Crystal record: RbYSeTe (R3m)

RbYSeTe was built from LiYSeTe (R3m) by replacing Li by Rb.

How was it computed?
Structure relaxed by r2SCAN in the program VASP. Also run on that structure: the hybrid HSE06 (VASP).

Computing times, on virtual CPUs of a shared Intel Xeon server
Method | k-points | One run
r2SCAN (VASP) | 7×7×7 | not given
MS2 (GPAW) | 7×7×7 | 8.5 min on 2 CPUs
TASK (GPAW) | 7×7×7 | 4.2 min on 2 CPUs
DD-RSH-CAM (VASP) | 4×4×4 | not given
HSE06 (VASP) | 4×4×4 | not given
One run is the wall time to compute the 4-atom cell from scratch, at fixed geometry with those k-points, plus any analysis of its bands, orbitals and charges, which differs between methods. One run of DD-RSH-CAM (VASP) leaves out the run for its permittivity. Semilocal runs correct the energies, forces and stresses of HSE06 (VASP) for a coarse k-mesh, and a single run's time leaves them out.

Spin-orbit coupling is left out of the gap, though the crystal holds Te. A mobility here is the drift mobility that phonons alone allow, with no impurities, defects or alloy disorder; a Hall mobility can be 0.6 to 2 times that. It is from the Boltzmann equation at the r2SCAN geometry, with bands fitted to a separate HSE06 run and spin–orbit coupling added. The phonons and couplings are PBEsol's, as the program for them takes no meta-GGA. The phonons are adjusted to match the speeds of sound and zone-centre vibrations of r2SCAN (VASP), and PBEsol's permittivity is lowered by a rule tuned to measured ones. In tests with r2SCAN the mobility was 0.7 to 1.2 times the highest measured one for the purest crystals (Si, Ge, GaAs and InP). Across 33 crystals this ratio was typically 1.3, as it was with PBEsol, and between 0.8 and 5 in four cases out of five. A change of under about 10% can be numerical. The HSE06 k-mesh is coarse, which can put its gap about 0.05 eV off.

Where are the atoms?
The crystal is trigonal (R3m). Its primitive cell in JSON:
{"lattice_angstrom": [[2.1827, 3.7805, 0.0], [-2.1827, 3.7805, 0.0], [0.0, -2.5204, 8.2482]], "species": ["Rb", "Se", "Y", "Te"], "fractional": [[0.0, 0.0, 0.0], [0.2365, 0.2365, 0.7095], [0.5099, 0.5099, 0.5298], [0.7712, 0.7712, 0.3135]]}

What does the calculation predict?
Property | r2SCAN | HSE06
Band gap (eV) | 1.80 | 2.19
Formation energy (eV/atom) | −1.846 | n/a
Volume per atom (Å³) | 34.03 | n/a
Electron mobility at 300 K (mean over directions), in cm²/(V s) | 31.5 | n/a

In r2SCAN the gap is indirect; the valence edge is mainly Te p and Se p; the conduction edge is mainly Y d. PBEsol in the program Quantum ESPRESSO disagrees on the band gap, giving 1.23 eV.

What is known of its stability?
At 0 K, r2SCAN finds no imaginary vibration at the zone centre.